Relaxed structures: Fe4C

Biaxial strain was applied to Fe4C in the (001) plane. Positive strain is tensile. The atoms and the rest of the lattice relaxed, so that the only stress is the imposed one.

Fe4C (Pm-3m), +1% biaxial strain in the (001) plane, spin-polarized, relaxed in PBE:
{"group": "P4/mmm", "cell": {"a": 3.798, "c": 3.727}, "sites": [["C", "1d", 0.5, 0.5, 0.5], ["Fe", "1a", 0, 0, 0], ["Fe", "1c", 0.5, 0.5, 0], ["Fe", "2e", 0, 0.5, 0.5]]}

Fe4C (Pm-3m), +2% biaxial strain in the (001) plane, spin-polarized, relaxed in PBE:
{"group": "P4/mmm", "cell": {"a": 3.835, "c": 3.696}, "sites": [["C", "1d", 0.5, 0.5, 0.5], ["Fe", "1a", 0, 0, 0], ["Fe", "1c", 0.5, 0.5, 0], ["Fe", "2e", 0, 0.5, 0.5]]}

Fe4C (Pm-3m), +3% biaxial strain in the (001) plane, spin-polarized, relaxed in PBE:
{"group": "P4/mmm", "cell": {"a": 3.873, "c": 3.669}, "sites": [["C", "1d", 0.5, 0.5, 0.5], ["Fe", "1a", 0, 0, 0], ["Fe", "1c", 0.5, 0.5, 0], ["Fe", "2e", 0, 0.5, 0.5]]}

Fe4C (Pm-3m), +3% biaxial strain in the (001) plane, other dimensions held, spin-polarized, relaxed in PBE:
{"group": "P4/mmm", "cell": {"a": 3.873, "c": 3.76}, "sites": [["C", "1d", 0.5, 0.5, 0.5], ["Fe", "1a", 0, 0, 0], ["Fe", "1c", 0.5, 0.5, 0], ["Fe", "2e", 0, 0.5, 0.5]]}
